Relaxed structures: Nb2SiC

Biaxial strain was applied to Nb2SiC in the (001) plane. Positive strain is tensile. The atoms and the rest of the lattice relaxed, so that the only stress is the imposed one.

Nb2SiC (P4/mmm), -2% biaxial strain in the (001) plane, relaxed in PBE (VASP):
{"group": "P4/mmm", "cell": {"a": 3.352, "c": 4.883}, "sites": [["C", "1b", 0, 0, 0.5], ["Nb", "1a", 0, 0, 0], ["Nb", "1d", 0.5, 0.5, 0.5], ["Si", "1c", 0.5, 0.5, 0]]}

Nb2SiC (P4/mmm), -1% biaxial strain in the (001) plane, relaxed in PBE (VASP):
{"group": "P4/mmm", "cell": {"a": 3.386, "c": 4.865}, "sites": [["C", "1b", 0, 0, 0.5], ["Nb", "1a", 0, 0, 0], ["Nb", "1d", 0.5, 0.5, 0.5], ["Si", "1c", 0.5, 0.5, 0]]}

Nb2SiC (P4/mmm), +1% biaxial strain in the (001) plane, relaxed in PBE (VASP):
{"group": "P4/mmm", "cell": {"a": 3.454, "c": 4.83}, "sites": [["C", "1b", 0, 0, 0.5], ["Nb", "1a", 0, 0, 0], ["Nb", "1d", 0.5, 0.5, 0.5], ["Si", "1c", 0.5, 0.5, 0]]}

Nb2SiC (P4/mmm), +2% biaxial strain in the (001) plane, relaxed in PBE (VASP):
{"group": "P4/mmm", "cell": {"a": 3.489, "c": 4.814}, "sites": [["C", "1b", 0, 0, 0.5], ["Nb", "1a", 0, 0, 0], ["Nb", "1d", 0.5, 0.5, 0.5], ["Si", "1c", 0.5, 0.5, 0]]}

Nb2SiC (P4/mmm), +2% biaxial strain in the (001) plane, other dimensions held, relaxed in PBE (VASP):
{"group": "P4/mmm", "cell": {"a": 3.489, "c": 4.847}, "sites": [["C", "1b", 0, 0, 0.5], ["Nb", "1a", 0, 0, 0], ["Nb", "1d", 0.5, 0.5, 0.5], ["Si", "1c", 0.5, 0.5, 0]]}
